Orthorhombic Cu3Ag2Cd from first principles

Cu3Ag2Cd was derived from Au3Ag2Zn (Cmmm) by replacing Au by Cu, then replacing Zn by Cd.

Method
VASP relaxed the cell in r2SCAN, with PBE PAW potentials (Cu, Ag, Cd), a 500 eV cutoff, Gaussian smearing of 0.1 eV. A copy was also relaxed with PBEsol (VASP) and the machine-learned potential MACE-MPA-0.

Computing times, on virtual CPUs of a shared Intel Xeon server
Method | k-points | One run
r2SCAN (VASP) | 9×9×5 | not given
r2SCAN (GPAW) | 9×9×5 | 8.3 min on 8 CPUs
PBEsol (VASP) | 9×9×5 | not given
rMS-RPBEl (VASP) | 9×9×5 | not given
MACE-MPA-0 | n/a | under 1 s on 1 CPU
One run is the wall time to compute the 12-atom cell from scratch, at fixed geometry with those k-points, plus any analysis of its bands, orbitals and charges, which differs between methods.

A machine-learned potential finds that this structure, once disturbed, distorts and gains at least 11 meV per atom. The density of states is a broadened average over interpolated bands, and can be 20% or more from the value at the Fermi level itself.

Structure
data_Cu3Ag2Cd
_symmetry_space_group_name_H-M 'Cmmm'
_symmetry_Int_Tables_number 65
_cell_length_a 4.05
_cell_length_b 12.138
_cell_length_c 7.269
_cell_angle_alpha 90
_cell_angle_beta 90
_cell_angle_gamma 90
loop_
_atom_site_label
_atom_site_fract_x
_atom_site_fract_y
_atom_site_fract_z
Cd1 0 0.3361 0.5
Ag1 0 0 0
Ag2 0 0 0.5
Ag3 0 0.333 0
Cu1 0 0.5 0.2438
Cu2 0 0.1656 0.2446

Properties
Method | Formation energy (eV/atom) | Volume per atom (Å³) | Density of states within 0.4 eV of E_F (states/eV per atom)
r2SCAN | 0.100 | 14.89 | 0.27
PBEsol | 0.082 | 14.52 | 0.29
MACE-MPA-0 | 0.090 | 15.51 | n/a

It has no band gap in r2SCAN.

Stability
At 0 K, MACE-MPA-0 finds almost no stiffness against one strain. In r2SCAN it is unstable against its elements.